Relaxed structures: In5Bi3

Hydrostatic pressure was applied to In5Bi3. The atoms and the lattice relaxed at each pressure.

In5Bi3 (I4/mcm), unstable to distortion according to a learned potential, relaxed in r2SCAN (VASP):
{"group": "I4/mcm", "cell": {"a": 8.404, "c": 13.107}, "sites": [["Bi", "4a", 0, 0, 0.25], ["Bi", "8h", 0.1559, 0.3441, 0.5], ["In", "4c", 0, 0, 0], ["In", "16l", 0.1442, 0.3558, 0.1653]]}

In5Bi3 (I4/mcm), unstable to distortion according to a learned potential, relaxed in PBE (VASP):
{"group": "I4/mcm", "cell": {"a": 8.425, "c": 13.499}, "sites": [["Bi", "4a", 0, 0, 0.25], ["Bi", "8h", 0.1467, 0.3533, 0.5], ["In", "4c", 0, 0, 0], ["In", "16l", 0.1477, 0.3523, 0.1664]]}

In5Bi3 (I4/mcm), at 1 GPa, relaxed in r2SCAN (VASP):
{"group": "I4/mcm", "cell": {"a": 8.362, "c": 12.955}, "sites": [["Bi", "4a", 0, 0, 0.25], ["Bi", "8h", 0.156, 0.344, 0.5], ["In", "4c", 0, 0, 0], ["In", "16l", 0.1442, 0.3558, 0.1657]]}

In5Bi3 (I4/mcm), at 1 GPa, relaxed in PBE (VASP):
{"group": "I4/mcm", "cell": {"a": 8.396, "c": 13.224}, "sites": [["Bi", "4a", 0, 0, 0.25], ["Bi", "8h", 0.1496, 0.3504, 0.5], ["In", "4c", 0, 0, 0], ["In", "16l", 0.1468, 0.3532, 0.1663]]}

In5Bi3 (I4/mcm), at 2 GPa, relaxed in r2SCAN (VASP):
{"group": "I4/mcm", "cell": {"a": 8.324, "c": 12.817}, "sites": [["Bi", "4a", 0, 0, 0.25], ["Bi", "8h", 0.1561, 0.3439, 0.5], ["In", "4c", 0, 0, 0], ["In", "16l", 0.1441, 0.3559, 0.166]]}

In5Bi3 (I4/mcm), at 2 GPa, relaxed in PBE (VASP):
{"group": "I4/mcm", "cell": {"a": 8.358, "c": 13.042}, "sites": [["Bi", "4a", 0, 0, 0.25], ["Bi", "8h", 0.1507, 0.3493, 0.5], ["In", "4c", 0, 0, 0], ["In", "16l", 0.1464, 0.3536, 0.1665]]}

In5Bi3 (I4/mcm), at 4 GPa, relaxed in r2SCAN (VASP):
{"group": "I4/mcm", "cell": {"a": 8.255, "c": 12.59}, "sites": [["Bi", "4a", 0, 0, 0.25], ["Bi", "8h", 0.1563, 0.3437, 0.5], ["In", "4c", 0, 0, 0], ["In", "16l", 0.1441, 0.3559, 0.1664]]}

In5Bi3 (I4/mcm), at 4 GPa, relaxed in PBE (VASP):
{"group": "I4/mcm", "cell": {"a": 8.279, "c": 12.792}, "sites": [["Bi", "4a", 0, 0, 0.25], ["Bi", "8h", 0.1519, 0.3481, 0.5], ["In", "4c", 0, 0, 0], ["In", "16l", 0.146, 0.354, 0.167]]}
